Relaxed structures: Ca2NI

One point defect at a time was put into Ca2NI: N vacancy; I vacancy; Ca vacancy. The perfect cell has 28 atoms. Its lattice was held, and the atoms relaxed.

A neutral N vacancy in Ca2NI (R-3m), 28-atom cell, spin-polarized, relaxed in PBEsol (GPAW):
{"group": "R-3", "cell": {"a": 9.962, "c": 21.647}, "sites": [["Ca", "6c", 0, 0, 0.2785], ["Ca", "18f", 0.0468, 0.8092, 0.3897], ["Ca", "18f", 0.0523, 0.7947, 0.9427], ["I", "3b", 0, 0, 0.5], ["I", "18f", 0.0498, 0.8133, 0.1653], ["N", "18f", 0.0476, 0.8094, 0.6666]]}

A neutral I vacancy in Ca2NI (R-3m), 28-atom cell, spin-polarized, relaxed in PBEsol (GPAW):
{"group": "R-3", "cell": {"a": 9.962, "c": 21.647}, "sites": [["Ca", "6c", 0, 0, 0.2225], ["Ca", "18f", 0.0473, 0.8123, 0.8886], ["Ca", "18f", 0.0489, 0.81, 0.4452], ["I", "18f", 0.053, 0.8086, 0.6665], ["N", "3b", 0, 0, 0.5], ["N", "18f", 0.047, 0.8087, 0.1673]]}

A neutral Ca vacancy in Ca2NI (R-3m), 28-atom cell, spin-polarized, relaxed in PBEsol (GPAW):
{"group": "R3", "cell": {"a": 9.962, "c": 21.647}, "sites": [["Ca", "3a", 0, 0, 0.7791], ["Ca", "9b", 0.045, 0.8078, 0.8893], ["Ca", "9b", 0.0566, 0.8191, 0.4429], ["Ca", "9b", 0.1438, 0.428, 0.2232], ["Ca", "9b", 0.1461, 0.4334, 0.7806], ["I", "3a", 0, 0, 0.0012], ["I", "9b", 0.0488, 0.8107, 0.6675], ["I", "9b", 0.1448, 0.4283, 0.0005], ["N", "3a", 0, 0, 0.5015], ["N", "9b", 0.0526, 0.7907, 0.1602], ["N", "9b", 0.1391, 0.4301, 0.5014]]}
